Pb2Mn3O8 (R-3m)

The starting structure is that of Ca2Pt3O8 (R-3m), with Pt replaced by Mn, and Ca replaced by Pb.

VASP relaxed the atoms and the lattice in PBE+U, with PBE PAW potentials (O, Mn_pv, Pb_d), a 520 eV cutoff, Gaussian smearing of 0.05 eV, U = 3.9 eV on Mn d and 5×5×5 k-points along the computed cell's own vectors. r2SCAN was run once at that geometry, with no U, from the same starting spins. The spins are collinear and spin–orbit coupling is left out, so no moment has an orbital part. An atom's moment is the part within a sphere round it, so the atoms' moments needn't add up to the cell's. In a test, such moments on V to Ni lay typically 0.2 to 0.4 μB from measured ordered moments. In a test, a search of spin orders like the one below ended with antiparallel spins for three in four known antiferromagnets, and with parallel ones for seven in eight ferromagnets.

Computing times, on virtual CPUs of a shared Intel Xeon server
Method | k-points | Work | Runs | Total CPU time
PBE+U (VASP) | 5×5×5 | 1 cell of 13 atoms, relaxed | 9 | 2.5 h
r2SCAN (VASP) | 5×5×5 | 1 cell of 13 atoms, fixed geometry | 1 | 26 min
A total includes any relaxation, mostly from another method's geometry, and further runs for band edges, spin states, other properties or references, whose cells and meshes can differ.

The atoms moved far, or the cell changed much in shape, as it relaxed. So its bonds may not be those of the starting structure. The PBE+U formation energy is against the pure elements, each relaxed by the same method but with no U on Mn. It includes the fitted corrections of Wang et al. (2021) that the Materials Project uses: −0.687 eV for each O and −1.668 eV for each Mn. In a test on known compounds, such values lay typically 0.05 eV per atom from measured enthalpies, and over 0.18 in one case of ten. It doesn't show whether the crystal is stable against other compounds.

The crystal is trigonal, R-3m (No. 166, hexagonal axes), with a = 5.943 Å, c = 17.952 Å. These and the sites are of the conventional cell, and the computed one has 13 atoms.

Element | Site | Position | Spin moment in PBE+U (μB) | Spin moment in r2SCAN (μB)
O | 6c | 0, 0, 0.3886 | −0.15 | −0.06
O | 18h | 0.3650, 0.1825, 0.0570 | −0.07 | 0.00
Mn | 9e | 0, 1/2, 0 | 3.22 | 2.96
Pb | 6c | 0, 0, 0.1278 | −0.01 | 0.01

Net spin moment of the 13-atom cell: PBE+U gives 9.00 μB, r2SCAN gives 9.00 μB
Formation energy: PBE+U gives −1.727 eV/atom
Volume: PBE+U gives 14.08 Å³ per atom

In PBE+U the state given has parallel spins, and a gap at the computed k-points. Its spins started with sizes of 5 μB on Mn. The crystal was first relaxed from a start with parallel spins, and two other patterns of signs were then tried at that geometry. The first state is the one given. The nearest other had antiparallel spins that cancel, and lay 6 meV per atom of Mn above it. So small a difference leaves the true order open. The relaxation kept the symmetry of the atoms and their starting spins. Any distortions of under 0.02 Å were then averaged out.